Crystal record: Mg3CdO4 (P2/m)

This crystal was built from Mg3ZnO4 (P2/m; itself made from MgO by substitution) by replacing Zn by Cd.

Method
The geometry is from PBE (420 eV cutoff) under symmetry constraints. Single-point runs followed with the hybrid HSE06. Values from the machine-learned potential SevenNet-0 follow a separate relaxation.

Computing times, on virtual CPUs of a shared Intel Xeon (Granite Rapids) server
Method | k-points | Work | Runs | Total CPU time
PBE | 7×11×4 | 5 cells of 16 atoms, relaxed, with elastic constants | 271 | 24 h
HSE06 | 4×6×2 | 5 cells of 16 atoms, fixed geometry | 5 | 86 min
SevenNet-0 | n/a | 5 cells of 16 atoms, relaxed, some with phonons and elastic constants | 334 | 4.8 min
This crystal was computed as one of a series. A total includes any relaxation, mostly from another method's geometry, and further runs for band edges, spin states, other properties or references, whose cells and meshes can differ.

Structure
The crystal is monoclinic (P2/m). Its primitive cell in POSCAR format:
Mg3CdO4
1.0
5.4071 0 -0.0003
0 3.108 0
-1.8029 0 10.228
O Mg Cd
8 6 2
Direct
0.7601 0 0.2298
0.5 0 0.5
0.7703 0.5 0.759
0.2399 0 0.7702
0.5 0.5 0
0 0 0
0.2297 0.5 0.241
0 0.5 0.5
0.6287 0 0.8809
0.3713 0 0.1191
0.1222 0 0.37
0.8778 0 0.63
0.1248 0.5 0.8814
0.8752 0.5 0.1186
0.6235 0.5 0.3655
0.3765 0.5 0.6345

Mg has 6 O at 2.09 to 2.24 Å; Cd has 6 O at 2.26 to 2.30 Å.

Properties
Property | PBE | HSE06 | SevenNet-0
Band gap (eV) | 1.83 | 3.33 | n/a
Formation energy (eV/atom) | −2.188 | n/a | −2.235
Volume per atom (Å³) | 10.74 | n/a | 10.76
Bulk modulus (GPa) | 140 | n/a | 147
Shear modulus (GPa) | 83 | n/a | 68
Debye temperature from elasticity (K) | 621 | n/a | 567

In PBE the gap is direct; the valence edge is mainly O p; the conduction edge is mainly O s and Cd s.

Stability
At 0 K, SevenNet-0 finds no imaginary vibration in a supercell of 64 atoms.